Au7Ag3 (C2/m)

The starting structure is a calculated one from the Alexandria database (agm005535781).

We optimised the atoms and lattice with plane-wave r2SCAN in our DFT code, keeping the symmetry. We then ran the hybrid HSE12s (our DFT code) on the result. For comparison we relaxed it with PBEsol (our DFT code) and the machine-learned potential PET-OMat-S.

Computing times, on virtual CPUs of a shared AMD EPYC server
Method | k-points | One run
r2SCAN (our DFT code) | 8×6×8 | 98 s on 2 CPUs
r2SCAN (VASP) | 8×6×8 | not given
PBEsol (our DFT code) | 8×6×8 | 64 s on 2 CPUs
MS1 (VASP) | 8×6×8 | not given
r2SCAN+SOC (our DFT code) | 8×6×8 | 2.1 min on 16 CPUs
HSE06 (our DFT code) | 8×6×8 | 78 s on 16 CPUs
HSE12s (our DFT code) | 8×6×8 | 75 s on 16 CPUs
PET-OMat-S | n/a | under 1 s on 1 CPU
One run is the wall time to compute the 10-atom cell from scratch, at fixed geometry with those k-points, plus any analysis of its bands, orbitals and charges, which differs between methods.

HSE12s tends to make a metal's bands too wide and its moments too large, so a GGA is often nearer to measurement. HSE12s is a refit of the screened hybrid HSE06, with more exact exchange of half the range. The density of states is a broadened average over interpolated bands, and can be 20% or more from the value at the Fermi level itself. The k-mesh alone can make changes of about 3% in the density of states, so its trend here is hardly resolved.

The crystal is monoclinic (C2/m). Its primitive cell in POSCAR format:
Au7Ag3
1.0
0 4.0391 0
-1.1785 0 5.7672
7.4685 -2.0196 0.0774
Ag Au
3 7
Direct
0 0 0
0.2006 0.6001 0.4012
0.7994 0.3999 0.5988
0 0.5 0
0.1998 0.1001 0.3995
0.8002 0.8999 0.6005
0.3999 0.2011 0.7998
0.6001 0.7989 0.2002
0.3996 0.7001 0.7991
0.6004 0.2999 0.2009

Property | Method and value
Formation energy (eV/atom) | r2SCAN gives −0.063, PBEsol gives −0.048, PET-OMat-S gives −0.061
Bulk modulus (GPa) | PBEsol gives 158, PET-OMat-S gives 120
Density of states within 0.4 eV of E_F (states/eV per atom) | r2SCAN gives 0.26, PBEsol gives 0.27, HSE12s gives 0.22
Shear modulus (GPa) | PBEsol gives 30, PET-OMat-S gives 19

A sample of this composition has been made, with a cell that fits Fm-3m (McKeehan, 1922).

At 0 K, PBEsol finds no imaginary vibration at the zone centre.